Relaxed structures: In3PAs2

In In3PAs2, every In atom was replaced by Al or Ga. Each began in the structure of In3PAs2, and the atoms and the lattice relaxed within its symmetry.

In3PAs2 (Immm), unstable to distortion according to a learned potential, relaxed in PBEsol (VASP):
{"group": "Immm", "cell": {"a": 3.942, "b": 5.596, "c": 11.888}, "sites": [["As", "4i", 0, 0, 0.1683], ["In", "2b", 0, 0.5, 0.5], ["In", "4j", 0, 0.5, 0.1588], ["P", "2c", 0, 0, 0.5]]}

In3PAs2 (Immm), unstable to distortion according to a learned potential, relaxed in rVV10 (our DFT code):
{"group": "Immm", "cell": {"a": 4.044, "b": 5.75, "c": 12.224}, "sites": [["As", "4i", 0, 0, 0.1678], ["In", "2b", 0, 0.5, 0.5], ["In", "4j", 0, 0.5, 0.1582], ["P", "2c", 0, 0, 0.5]]}

In3PAs2 (Immm), unstable to distortion according to a learned potential, relaxed in r2SCAN+D4 (our DFT code):
{"group": "Immm", "cell": {"a": 3.946, "b": 5.605, "c": 11.904}, "sites": [["As", "4i", 0, 0, 0.1679], ["In", "2b", 0, 0.5, 0.5], ["In", "4j", 0, 0.5, 0.1593], ["P", "2c", 0, 0, 0.5]]}

In3PAs2 (Immm), unstable to distortion according to a learned potential, relaxed in HSE06 (our DFT code):
{"group": "Immm", "cell": {"a": 3.924, "b": 5.61, "c": 12.031}, "sites": [["As", "4i", 0, 0, 0.168], ["In", "2b", 0, 0.5, 0.5], ["In", "4j", 0, 0.5, 0.1581], ["P", "2c", 0, 0, 0.5]]}

In3PAs2 (Immm), unstable to distortion according to a learned potential, relaxed in LDA (CP2K):
{"group": "Immm", "cell": {"a": 3.914, "b": 5.56, "c": 11.82}, "sites": [["As", "4i", 0, 0, 0.1682], ["In", "2b", 0, 0.5, 0.5], ["In", "4j", 0, 0.5, 0.1593], ["P", "2c", 0, 0, 0.5]]}

Al3PAs2 (Immm), relaxed in PBEsol (VASP):
{"group": "Immm", "cell": {"a": 3.643, "b": 5.189, "c": 11.033}, "sites": [["Al", "2b", 0, 0.5, 0.5], ["Al", "4j", 0, 0.5, 0.1561], ["As", "4i", 0, 0, 0.1693], ["P", "2c", 0, 0, 0.5]]}

Al3PAs2 (Immm), relaxed in rVV10 (our DFT code):
{"group": "Immm", "cell": {"a": 3.69, "b": 5.293, "c": 11.281}, "sites": [["Al", "2b", 0, 0.5, 0.5], ["Al", "4j", 0, 0.5, 0.1542], ["As", "4i", 0, 0, 0.1691], ["P", "2c", 0, 0, 0.5]]}

Al3PAs2 (Immm), relaxed in r2SCAN+D4 (our DFT code):
{"group": "Immm", "cell": {"a": 3.639, "b": 5.164, "c": 11.005}, "sites": [["Al", "2b", 0, 0.5, 0.5], ["Al", "4j", 0, 0.5, 0.1571], ["As", "4i", 0, 0, 0.1685], ["P", "2c", 0, 0, 0.5]]}

Al3PAs2 (Immm), relaxed in HSE06 (our DFT code):
{"group": "Immm", "cell": {"a": 3.624, "b": 5.183, "c": 11.087}, "sites": [["Al", "2b", 0, 0.5, 0.5], ["Al", "4j", 0, 0.5, 0.1559], ["As", "4i", 0, 0, 0.1691], ["P", "2c", 0, 0, 0.5]]}

Al3PAs2 (Immm), relaxed in LDA (CP2K):
{"group": "Immm", "cell": {"a": 3.616, "b": 5.154, "c": 10.959}, "sites": [["Al", "2b", 0, 0.5, 0.5], ["Al", "4j", 0, 0.5, 0.1567], ["As", "4i", 0, 0, 0.169], ["P", "2c", 0, 0, 0.5]]}

Ga3PAs2 (Immm), unstable to distortion according to a learned potential, relaxed in r2SCAN (our DFT code):
{"group": "Immm", "cell": {"a": 3.682, "b": 5.269, "c": 11.249}, "sites": [["As", "4i", 0, 0, 0.1678], ["Ga", "2b", 0, 0.5, 0.5], ["Ga", "4j", 0, 0.5, 0.1559], ["P", "2c", 0, 0, 0.5]]}

Ga3PAs2 (Immm), unstable to distortion according to a learned potential, relaxed in PBEsol (VASP):
{"group": "Immm", "cell": {"a": 3.639, "b": 5.233, "c": 11.291}, "sites": [["As", "4i", 0, 0, 0.1695], ["Ga", "2b", 0, 0.5, 0.5], ["Ga", "4j", 0, 0.5, 0.155], ["P", "2c", 0, 0, 0.5]]}

Ga3PAs2 (Immm), unstable to distortion according to a learned potential, relaxed in rVV10 (our DFT code):
{"group": "Immm", "cell": {"a": 3.745, "b": 5.39, "c": 11.638}, "sites": [["As", "4i", 0, 0, 0.1685], ["Ga", "2b", 0, 0.5, 0.5], ["Ga", "4j", 0, 0.5, 0.1535], ["P", "2c", 0, 0, 0.5]]}

Ga3PAs2 (Immm), unstable to distortion according to a learned potential, relaxed in r2SCAN+D4 (our DFT code):
{"group": "Immm", "cell": {"a": 3.668, "b": 5.241, "c": 11.185}, "sites": [["As", "4i", 0, 0, 0.1679], ["Ga", "2b", 0, 0.5, 0.5], ["Ga", "4j", 0, 0.5, 0.1561], ["P", "2c", 0, 0, 0.5]]}

Ga3PAs2 (Immm), unstable to distortion according to a learned potential, relaxed in HSE06 (our DFT code):
{"group": "Immm", "cell": {"a": 3.665, "b": 5.291, "c": 11.261}, "sites": [["As", "4i", 0, 0, 0.1685], ["Ga", "2b", 0, 0.5, 0.5], ["Ga", "4j", 0, 0.5, 0.1551], ["P", "2c", 0, 0, 0.5]]}

Ga3PAs2 (Immm), unstable to distortion according to a learned potential, relaxed in LDA (CP2K):
{"group": "Immm", "cell": {"a": 3.633, "b": 5.201, "c": 11.18}, "sites": [["As", "4i", 0, 0, 0.1691], ["Ga", "2b", 0, 0.5, 0.5], ["Ga", "4j", 0, 0.5, 0.1559], ["P", "2c", 0, 0, 0.5]]}

Ga3PAs2 (Immm), held on the lattice of In3PAs2, relaxed in r2SCAN (our DFT code):
{"group": "Immm", "cell": {"a": 3.961, "b": 5.628, "c": 11.956}, "sites": [["As", "4i", 0, 0, 0.1564], ["Ga", "2b", 0, 0.5, 0.5], ["Ga", "4j", 0, 0.5, 0.1455], ["P", "2c", 0, 0, 0.5]]}

Ga3PAs2 (Immm), held on the lattice of In3PAs2, relaxed in PBEsol (VASP):
{"group": "Immm", "cell": {"a": 3.942, "b": 5.596, "c": 11.888}, "sites": [["As", "4i", 0, 0, 0.1603], ["Ga", "2b", 0, 0.5, 0.5], ["Ga", "4j", 0, 0.5, 0.1487], ["P", "2c", 0, 0, 0.5]]}

Ga3PAs2 (Immm), held on the lattice of In3PAs2, relaxed in rVV10 (our DFT code):
{"group": "Immm", "cell": {"a": 4.045, "b": 5.75, "c": 12.219}, "sites": [["As", "4i", 0, 0, 0.1556], ["Ga", "2b", 0, 0.5, 0.5], ["Ga", "4j", 0, 0.5, 0.1446], ["P", "2c", 0, 0, 0.5]]}

Ga3PAs2 (Immm), held on the lattice of In3PAs2, relaxed in r2SCAN+D4 (our DFT code):
{"group": "Immm", "cell": {"a": 3.946, "b": 5.606, "c": 11.904}, "sites": [["As", "4i", 0, 0, 0.1584], ["Ga", "2b", 0, 0.5, 0.5], ["Ga", "4j", 0, 0.5, 0.1475], ["P", "2c", 0, 0, 0.5]]}

Ga3PAs2 (Immm), held on the lattice of In3PAs2, relaxed in HSE06 (our DFT code):
{"group": "Immm", "cell": {"a": 3.924, "b": 5.61, "c": 12.031}, "sites": [["As", "4i", 0, 0, 0.1559], ["Ga", "2b", 0, 0.5, 0.5], ["Ga", "4j", 0, 0.5, 0.144], ["P", "2c", 0, 0, 0.5]]}

Ga3PAs2 (Immm), held on the lattice of In3PAs2, relaxed in LDA (CP2K):
{"group": "Immm", "cell": {"a": 3.915, "b": 5.561, "c": 11.818}, "sites": [["As", "4i", 0, 0, 0.1611], ["Ga", "2b", 0, 0.5, 0.5], ["Ga", "4j", 0, 0.5, 0.1503], ["P", "2c", 0, 0, 0.5]]}
